Relaxed structures: PbHg2Zn3Se6

The amount of As in PbHg2Zn3Se6 was varied, by putting it in place of one Se atom (site 6 of 6) in cells of 36, 24 and 12 atoms. In each cell the atoms and the lattice relaxed.

As substituting for Se (site 6 of 6) in PbHg2Zn3Se6 (Cm), 5.56% As, relaxed in PBE:
36
Lattice="7.5975 -6.2274 -0.6454 -7.5975 -6.2274 0.6454 3.3556 0 -10.8452" pbc="T T T"
Hg 7.041 -8.354 -10.577
Hg 7.041 -4.1 -10.577
Hg -0.296 -6.227 -9.74
Zn 3.751 -10.384 -9.45
Zn 3.713 -6.227 -9.493
Zn 3.751 -2.071 -9.45
Se 4.998 -8.302 -8.866
Se 4.998 -4.152 -8.866
Se 1.569 -10.378 -8.251
Se 1.569 -2.076 -8.251
Se -2.601 -6.227 -8.229
As 1.681 -6.227 -8.145
Zn 9.039 -6.227 -7.51
Zn 1.446 -8.285 -6.844
Zn 1.446 -4.169 -6.844
Zn 5.805 -8.311 -6.495
Zn 5.805 -4.144 -6.495
Zn -1.803 -6.227 -5.871
Se 7.087 -6.227 -5.938
Se -0.517 -8.305 -5.261
Se 3.505 -8.334 -5.298
Se -0.517 -4.15 -5.261
Se 3.505 -4.121 -5.298
Se -4.133 -6.227 -4.686
Pb 2.042 -10.379 -3.916
Pb 2.072 -6.227 -3.948
Pb 2.042 -2.075 -3.916
Hg 6.257 -6.227 -1.867
Se 3.722 -6.227 -1.444
Hg -1.361 -8.291 -1.255
Hg -1.361 -4.164 -1.255
Se 0.223 -10.367 -1.096
Se 0.253 -6.227 -1.138
Se 0.223 -2.087 -1.096
Se -3.891 -8.245 -0.813
Se -3.891 -4.21 -0.813

As substituting for Se (site 6 of 6) in PbHg2Zn3Se6 (Cm), 8.33% As, relaxed in PBE:
24
Lattice="-7.5452 2.057 0.6605 -0.0208 -8.3087 0.0143 4.1985 2.0709 10.2254" pbc="T T T"
Hg -3.879 -2.105 0.923
Hg -3.66 -6.307 1.078
Zn 0.345 -6.207 1.342
Zn 0.391 -2.048 1.394
Se -5.928 -2.084 2.646
Se -1.774 -2.103 2.623
Se -5.907 2.092 2.623
As -1.699 -6.273 2.712
Zn -1.898 -4.203 4.02
Zn -1.911 -0.013 4.023
Zn -5.141 -2.096 5.029
Zn -5.136 2.061 5.003
Se -3.863 -4.17 5.606
Se 0.126 -4.153 5.583
Se -3.864 -0.023 5.608
Se 0.134 -0.043 5.573
Pb -1.302 2.056 6.926
Pb -1.341 -2.09 6.956
Hg 2.844 -6.203 8.982
Hg 2.793 -2.021 8.994
Se 0.326 2.065 9.415
Se 0.274 -2.162 9.46
Se -3.142 -2.056 9.753
Se -3.123 2.061 9.785

As substituting for Se (site 6 of 6) in PbHg2Zn3Se6 (Cm), 16.7% As, relaxed in PBE:
12
Lattice="0 -4.0786 0 7.5777 2.0393 -0.6568 4.2283 2.0393 10.3762" pbc="T T T"
Hg 3.926 0 0.374
Zn 7.978 0 0.714
Se 1.677 0 1.989
As 5.89 0 2.026
Zn 5.629 -2.039 3.44
Zn 2.396 0 4.381
Se 3.688 -2.039 5.022
Se 7.695 2.039 4.961
Pb 6.258 0 6.382
Hg 10.389 0 8.48
Se 7.862 0 8.887
Se 4.463 0 9.251
